Relaxed structures: CaNi5Al7

In CaNi5Al7, one Al atom in 14 (next to 6 Al and 4 Ni) was replaced by Si or Ga. All runs used one cell of 26 atoms, in which the atoms and the lattice relaxed.

CaNi5Al7 (C2), relaxed in r2SCAN:
{"group": "C2", "cell": {"a": 9.924, "b": 8.431, "c": 4.963, "beta": 119.99}, "sites": [["Al", "2a", 0, 0.3488, 0], ["Al", "2a", 0, 0.6642, 0], ["Al", "2b", 0, 0.2311, 0.5], ["Al", "4c", 0.1548, 0.5195, 0.6549], ["Al", "4c", 0.2089, 0.9922, 0.7088], ["Ca", "2a", 0, 0.9992, 0], ["Ni", "2b", 0, 0.7721, 0.5], ["Ni", "4c", 0.2415, 0.2521, 0.4941], ["Ni", "4c", 0.2415, 0.2521, 0.9888]]}

CaNi5Al7 (C2), relaxed in PBEsol:
{"group": "C2", "cell": {"a": 9.905, "b": 8.408, "c": 4.962, "beta": 120.05}, "sites": [["Al", "2a", 0, 0.3488, 0], ["Al", "2a", 0, 0.666, 0], ["Al", "2b", 0, 0.2312, 0.5], ["Al", "4c", 0.1561, 0.5192, 0.6562], ["Al", "4c", 0.2063, 0.9916, 0.7062], ["Ca", "2a", 0, 0.0001, 0], ["Ni", "2b", 0, 0.7711, 0.5], ["Ni", "4c", 0.2415, 0.2521, 0.9887], ["Ni", "4c", 0.2415, 0.2521, 0.4942]]}

CaNi5Al7 (C2), relaxed in r2SCAN+rVV10:
{"group": "C2", "cell": {"a": 9.901, "b": 8.415, "c": 4.952, "beta": 119.99}, "sites": [["Al", "2a", 0, 0.3488, 0], ["Al", "2a", 0, 0.6644, 0], ["Al", "2b", 0, 0.2309, 0.5], ["Al", "4c", 0.1549, 0.5192, 0.655], ["Al", "4c", 0.2086, 0.9923, 0.7085], ["Ca", "2a", 0, 0.9993, 0], ["Ni", "2b", 0, 0.7724, 0.5], ["Ni", "4c", 0.2417, 0.2521, 0.4943], ["Ni", "4c", 0.2417, 0.2521, 0.989]]}

CaNi5Al7 (C2), relaxed in HISS:
{"group": "C2", "cell": {"a": 9.93, "b": 8.381, "c": 4.969, "beta": 120.01}, "sites": [["Al", "2a", 0, 0.3352, 0], ["Al", "2a", 0, 0.6516, 0], ["Al", "2b", 0, 0.7685, 0.5], ["Al", "4c", 0.1555, 0.476, 0.6557], ["Al", "4c", 0.2081, 0.0111, 0.7082], ["Ca", "2a", 0, 0.0011, 0], ["Ni", "2b", 0, 0.2295, 0.5], ["Ni", "4c", 0.2375, 0.7482, 0.4909], ["Ni", "4c", 0.2376, 0.7482, 0.984]]}

CaNi5Al7 (C2), relaxed in HSE06:
{"group": "C2", "cell": {"a": 9.962, "b": 8.421, "c": 4.983, "beta": 120.01}, "sites": [["Al", "2a", 0, 0.3352, 0], ["Al", "2a", 0, 0.6513, 0], ["Al", "2b", 0, 0.7684, 0.5], ["Al", "4c", 0.1556, 0.4773, 0.6557], ["Al", "4c", 0.2079, 0.0103, 0.708], ["Ca", "2a", 0, 0.0009, 0], ["Ni", "2b", 0, 0.2296, 0.5], ["Ni", "4c", 0.2385, 0.7481, 0.4917], ["Ni", "4c", 0.2385, 0.7481, 0.9853]]}

Si substituting for Al (next to 6 Al and 4 Ni) in CaNi5Al7 (C2), 1 in 14, relaxed in r2SCAN:
26
Lattice="-2.4745 4.2647 -4.2125 2.4745 -4.2647 -4.2125 -7.4299 -4.2684 4.2125" pbc="T T T"
Ni -1.249 -2.06 -6.309
Ni -1.247 2.061 -6.302
Al -4.954 -2.522 -4.285
Al -0.001 -2.483 -4.284
Ca -7.426 -4.268 -4.205
Ca -2.481 -4.267 -4.205
Al -2.484 -1.325 -4.052
Al -2.468 1.323 -4.052
Al -4.951 -0.01 -2.827
Al -0.002 -4.266 -2.263
Si -4.954 -4.267 -2.234
Ni -6.169 -6.277 -2.096
Ni -3.74 -6.278 -2.09
Ni -1.23 -6.327 -2.089
Ni -6.168 -2.257 -2.09
Ni -3.738 -2.258 -2.096
Ni -1.229 -2.207 -2.096
Ni -7.428 -0.003 -1.934
Ni -2.476 -0.001 -1.925
Al -7.428 -4.265 -1.26
Al -2.479 -4.27 -1.26
Al -2.476 -1.783 -0.072
Al -7.428 -1.749 -0.072
Al -4.95 -5.583 0.161
Al -4.958 -2.952 0.161
Al -7.431 -4.26 1.386

Si substituting for Al (next to 6 Al and 4 Ni) in CaNi5Al7 (C2), 1 in 14, relaxed in PBEsol:
26
Lattice="-2.4744 4.2545 -4.201 2.4744 -4.2545 -4.201 -7.4293 -4.258 4.201" pbc="T T T"
Ni -1.249 -2.056 -6.291
Ni -1.248 2.056 -6.284
Al -4.954 -2.541 -4.278
Al -0.001 -2.499 -4.278
Ca -7.426 -4.258 -4.184
Ca -2.48 -4.256 -4.184
Al -2.484 -1.333 -4.044
Al -2.467 1.331 -4.044
Al -4.95 -0.011 -2.802
Al -0.002 -4.255 -2.256
Si -4.953 -4.257 -2.23
Ni -6.17 -6.262 -2.091
Ni -3.738 -6.262 -2.085
Ni -1.23 -6.312 -2.083
Ni -6.169 -2.252 -2.085
Ni -3.737 -2.253 -2.091
Ni -1.228 -2.201 -2.09
Ni -7.428 -0.003 -1.939
Ni -2.476 -0.001 -1.927
Al -7.428 -4.254 -1.255
Al -2.478 -4.26 -1.255
Al -2.477 -1.758 -0.077
Al -7.427 -1.718 -0.077
Al -4.949 -5.581 0.157
Al -4.958 -2.934 0.157
Al -7.431 -4.249 1.399

Si substituting for Al (next to 6 Al and 4 Ni) in CaNi5Al7 (C2), 1 in 14, relaxed in r2SCAN+rVV10:
26
Lattice="-2.4687 4.255 -4.2043 2.4687 -4.255 -4.2043 -7.4122 -4.2585 4.2043" pbc="T T T"
Ni -1.245 -2.057 -6.296
Ni -1.244 2.058 -6.289
Al -4.943 -2.519 -4.276
Al -0.001 -2.481 -4.275
Ca -7.409 -4.258 -4.197
Ca -2.475 -4.257 -4.197
Al -2.478 -1.323 -4.046
Al -2.462 1.321 -4.046
Al -4.939 -0.01 -2.819
Al -0.002 -4.256 -2.26
Si -4.942 -4.258 -2.234
Ni -6.155 -6.266 -2.092
Ni -3.73 -6.267 -2.086
Ni -1.228 -6.314 -2.085
Ni -6.154 -2.249 -2.086
Ni -3.729 -2.25 -2.092
Ni -1.226 -2.2 -2.092
Ni -7.411 -0.003 -1.929
Ni -2.47 -0.001 -1.919
Al -7.41 -4.255 -1.258
Al -2.474 -4.26 -1.258
Al -2.471 -1.776 -0.071
Al -7.41 -1.741 -0.071
Al -4.938 -5.572 0.158
Al -4.946 -2.944 0.158
Al -7.413 -4.25 1.385

Si substituting for Al (next to 6 Al and 4 Ni) in CaNi5Al7 (C2), 1 in 14, relaxed in HISS:
26
Lattice="-2.4777 4.2618 -4.1882 2.4777 -4.2618 -4.1882 -7.4432 -4.2676 4.1882" pbc="T T T"
Ni -1.254 -2.029 -6.277
Ni -1.252 2.03 -6.269
Al -4.962 -2.532 -4.285
Al -0.003 -2.489 -4.287
Ca -7.44 -4.267 -4.18
Ca -2.486 -4.266 -4.18
Al -2.487 -1.33 -3.999
Al -2.473 1.327 -3.999
Al -4.958 -0.003 -2.806
Al -0.002 0 -2.806
Si -4.963 -4.266 -2.198
Al -0.003 -4.263 -2.246
Ni -1.231 -6.295 -2.081
Ni -6.176 -6.245 -2.089
Ni -3.753 -6.246 -2.082
Ni -6.173 -2.286 -2.082
Ni -3.75 -2.287 -2.089
Ni -1.229 -2.236 -2.089
Ni -7.441 -0.004 -1.932
Ni -2.48 -0.001 -1.929
Al -7.443 -4.264 -1.252
Al -2.483 -4.269 -1.252
Al -2.479 -1.775 -0.099
Al -7.441 -1.739 -0.097
Al -4.961 -5.582 0.191
Al -4.965 -2.95 0.191

Si substituting for Al (next to 6 Al and 4 Ni) in CaNi5Al7 (C2), 1 in 14, relaxed in HSE06:
26
Lattice="-2.484 4.2773 -4.2082 2.484 -4.2773 -4.2082 -7.4615 -4.2828 4.2082" pbc="T T T"
Ni -1.256 -2.044 -6.307
Ni -1.254 2.044 -6.298
Al -4.975 -2.543 -4.3
Al -0.003 -2.501 -4.301
Ca -7.458 -4.282 -4.198
Ca -2.492 -4.281 -4.198
Al -2.494 -1.335 -4.027
Al -2.479 1.333 -4.027
Al -4.971 -0.005 -2.818
Al -0.002 0.002 -2.818
Al -0.002 -4.279 -2.257
Si -4.975 -4.281 -2.212
Ni -6.192 -6.276 -2.098
Ni -3.76 -6.276 -2.091
Ni -1.234 -6.324 -2.09
Ni -6.19 -2.287 -2.091
Ni -3.758 -2.287 -2.098
Ni -1.233 -2.236 -2.098
Ni -7.459 -0.004 -1.943
Ni -2.486 -0.001 -1.939
Al -7.462 -4.279 -1.256
Al -2.488 -4.284 -1.256
Al -2.486 -1.779 -0.093
Al -7.459 -1.743 -0.092
Al -4.973 -5.605 0.184
Al -4.977 -2.958 0.184

Ga substituting for Al (next to 6 Al and 4 Ni) in CaNi5Al7 (C2), 1 in 14, relaxed in r2SCAN:
26
Lattice="-2.4776 4.2932 -4.2182 2.4776 -4.2932 -4.2182 -7.4361 -4.2951 4.2182" pbc="T T T"
Ni -1.251 -2.074 -6.312
Ni -1.25 2.071 -6.305
Al -4.957 -2.494 -4.282
Al -0.002 -2.503 -4.283
Al -2.477 -1.329 -4.057
Al -2.48 1.328 -4.057
Al -4.962 0.006 -2.835
Ga -4.958 -4.295 -2.293
Al -0.001 -4.294 -2.265
Ni -6.181 -6.385 -2.089
Ni -3.735 -6.382 -2.083
Ni -1.229 -6.366 -2.087
Ni -6.18 -2.207 -2.083
Ni -3.734 -2.204 -2.089
Ni -1.228 -2.22 -2.093
Ni -7.435 -0.001 -1.931
Ni -2.478 0 -1.924
Al -7.428 -4.3 -1.273
Al -2.487 -4.289 -1.273
Al -7.436 -1.802 -0.064
Al -2.478 -1.791 -0.064
Ca -9.907 -0.002 -0.004
Ca -4.963 -0.001 -0.004
Al -4.961 -5.626 0.163
Al -4.955 -2.963 0.163
Al -7.431 -4.302 1.383

Ga substituting for Al (next to 6 Al and 4 Ni) in CaNi5Al7 (C2), 1 in 14, relaxed in PBEsol:
26
Lattice="-2.4774 4.2816 -4.2059 2.4774 -4.2816 -4.2059 -7.4349 -4.2831 4.2059" pbc="T T T"
Ni -1.251 -2.068 -6.293
Ni -1.251 2.066 -6.287
Al -4.956 -2.515 -4.274
Al -0.002 -2.518 -4.275
Ca -7.43 -4.283 -4.202
Ca -2.484 -4.282 -4.202
Al -2.477 -1.337 -4.047
Al -2.479 1.336 -4.047
Al -4.961 0.005 -2.811
Ga -4.957 -4.283 -2.282
Al -0.001 -4.282 -2.257
Ni -6.18 -6.365 -2.084
Ni -3.734 -6.363 -2.078
Ni -1.228 -6.349 -2.081
Ni -6.18 -2.203 -2.078
Ni -3.734 -2.2 -2.084
Ni -1.227 -2.214 -2.087
Ni -7.434 -0.001 -1.933
Ni -2.478 0 -1.927
Al -7.426 -4.287 -1.27
Al -2.487 -4.279 -1.27
Al -7.435 -1.769 -0.068
Al -2.477 -1.764 -0.069
Al -4.959 -5.621 0.159
Al -4.955 -2.944 0.159
Al -7.43 -4.289 1.395

Ga substituting for Al (next to 6 Al and 4 Ni) in CaNi5Al7 (C2), 1 in 14, relaxed in r2SCAN+rVV10:
26
Lattice="-2.4718 4.2827 -4.2095 2.4718 -4.2827 -4.2095 -7.4187 -4.2846 4.2095" pbc="T T T"
Ni -1.248 -2.07 -6.299
Ni -1.247 2.068 -6.292
Al -4.946 -2.492 -4.272
Al -0.002 -2.5 -4.273
Al -2.471 -1.327 -4.05
Al -2.474 1.326 -4.05
Al -4.95 0.006 -2.827
Ga -4.946 -4.284 -2.29
Al -0.001 -4.283 -2.261
Ni -6.166 -6.37 -2.085
Ni -3.726 -6.368 -2.079
Ni -1.226 -6.352 -2.083
Ni -6.166 -2.2 -2.079
Ni -3.726 -2.198 -2.085
Ni -1.226 -2.213 -2.089
Ni -7.418 -0.001 -1.925
Ni -2.473 0 -1.918
Al -7.41 -4.289 -1.27
Al -2.482 -4.279 -1.27
Al -7.418 -1.793 -0.063
Al -2.472 -1.783 -0.064
Ca -9.884 -0.002 -0.003
Ca -4.952 -0.001 -0.003
Al -4.949 -5.613 0.16
Al -4.943 -2.956 0.16
Al -7.414 -4.291 1.383

Ga substituting for Al (next to 6 Al and 4 Ni) in CaNi5Al7 (C2), 1 in 14, relaxed in HISS:
26
Lattice="-2.4831 4.2966 -4.1922 2.4831 -4.2966 -4.1922 -7.4466 -4.2951 4.1922" pbc="T T T"
Ni -1.257 -2.042 -6.274
Ni -1.257 2.041 -6.268
Al -4.964 -2.503 -4.281
Al -0.001 -2.511 -4.283
Al -2.478 -1.335 -3.995
Al -2.487 1.336 -3.995
Al -4.972 0.008 -2.814
Ga -4.964 -4.295 -2.271
Al 0.001 -4.296 -2.246
Ni -6.186 -6.358 -2.08
Ni -3.742 -6.357 -2.073
Ni -1.225 -6.337 -2.076
Ni -1.224 -2.253 -2.082
Ni -6.187 -2.234 -2.073
Ni -3.743 -2.233 -2.08
Ni -7.447 0.001 -1.932
Ni -2.482 0 -1.926
Al -7.436 -4.3 -1.269
Al -2.492 -4.291 -1.269
Al -7.448 -1.791 -0.088
Al -2.481 -1.785 -0.09
Ca -4.97 0 -0.007
Al -4.966 -5.632 0.196
Al -4.962 -2.958 0.196
Al -7.439 -4.303 1.378
Ca -7.441 -4.294 4.185

Ga substituting for Al (next to 6 Al and 4 Ni) in CaNi5Al7 (C2), 1 in 14, relaxed in HSE06:
26
Lattice="-2.4893 4.3104 -4.2133 2.4893 -4.3104 -4.2133 -7.4679 -4.3104 4.2133" pbc="T T T"
Ni -1.26 -2.058 -6.306
Ni -1.259 2.055 -6.299
Al -4.978 -2.512 -4.297
Al -0.002 -2.522 -4.298
Al -2.485 -1.34 -4.026
Al -2.493 1.34 -4.026
Al -4.985 0.008 -2.827
Ga -4.979 -4.31 -2.283
Al 0 -4.31 -2.258
Ni -6.205 -6.389 -2.089
Ni -3.752 -6.386 -2.083
Ni -1.23 -6.366 -2.086
Ni -1.229 -2.253 -2.092
Ni -6.205 -2.234 -2.083
Ni -3.752 -2.232 -2.089
Ni -7.468 0 -1.942
Ni -2.489 0 -1.936
Al -7.461 -4.316 -1.272
Al -2.497 -4.305 -1.272
Al -7.469 -1.798 -0.083
Al -2.487 -1.789 -0.084
Ca -4.984 -0.001 -0.005
Al -4.981 -5.653 0.188
Al -4.976 -2.968 0.188
Al -7.461 -4.318 1.386
Ca -7.462 -4.31 4.209
